Orthorhombic Y2MnRe3Al4C2 from first principles

Y2MnRe3Al4C2 was modelled from YMn2Al2C (P4/mmm) by replacing 75% of the Mn by Fe in an ordered pattern, then replacing Fe by Re.

Method
The geometry is from r2SCAN (our DFT code, 500 eV cutoff) under symmetry constraints. Single-point runs followed with PBEsol+SOC (VASP). Values from PBEsol (our DFT code) follow a separate relaxation.

Computing times, on virtual CPUs of a shared AMD EPYC server
Method | k-points | One run
r2SCAN (our DFT code) | 7×7×7 | 3.1 min on 1 CPU
PBEsol (our DFT code) | 7×7×7 | 89 s on 1 CPU
PBEsol+SOC (VASP) | 7×7×7 | not given
rMS-RPBEl (VASP) | 7×7×7 | not given
r2SCAN+rVV10 (our DFT code) | 7×7×7 | 1.8 min on 2 CPUs
HSE06 (VASP) | 6×6×6 | not given
PBEsol+DMFT (w2dynamics) | 6×6×6 | not given
One run is the wall time to compute the 12-atom cell from scratch, at fixed geometry with those k-points, plus any analysis of its bands, orbitals and charges, which differs between methods. HSE06 (VASP) takes its exact exchange from every second k-point along each axis. DMFT's k-points and times are for primitive cells, which can have fewer atoms, and one run covers its bands and all the iterations of its loop.

r2SCAN tends to overstate a metal's moments. The formation energy's elemental references include diamond-cubic C and antiferromagnetic fcc Mn. Bulk Y2MnRe3Al4C2 was computed with parallel spins. At its relaxed geometry under PBEsol, the lower of two antiparallel starts ends within 15 meV per magnetic atom, so the true order is left open. That test may not hold for r2SCAN, which finds much larger moments.

Structure
data_Y2MnRe3Al4C2
_symmetry_space_group_name_H-M 'Fmmm'
_symmetry_Int_Tables_number 69
_cell_length_a 8.199
_cell_length_b 8.213
_cell_length_c 11.212
_cell_angle_alpha 90
_cell_angle_beta 90
_cell_angle_gamma 90
loop_
_atom_site_label
_atom_site_fract_x
_atom_site_fract_y
_atom_site_fract_z
C1 0.2459 0 0
Al1 0 0.2478 0.1375
Re1 0.25 0.25 0
Re2 0 0 0.5
Mn1 0 0 0
Y1 0.25 0 0.25

Properties
Formation energy (eV/atom): r2SCAN gives −0.341, PBEsol gives −0.292
Spin moment per atom (μB): r2SCAN gives 0.12, PBEsol gives 0.10, PBEsol+SOC gives 0.11
Volume per atom (Å³): r2SCAN gives 15.73, PBEsol gives 15.30
Bulk modulus (GPa): PBEsol gives 168

It has no band gap in r2SCAN. The hybrid HSE06 in our DFT code has no result, as its electronic state failed the program's own checks. Dynamical mean-field theory (PBEsol+DMFT in w2dynamics; U = 6 eV and J = 0.76 eV on Mn d) describes the paramagnet at 600 K. Such results depend on U and J. The paramagnet is a metal whose quasiparticles are damped, so its mass enhancement is rough. It has a mass enhancement of 2.0 and unscreened d moments of up to 1.4 μB.

Stability
At 0 K, r2SCAN finds no imaginary vibration at the zone centre.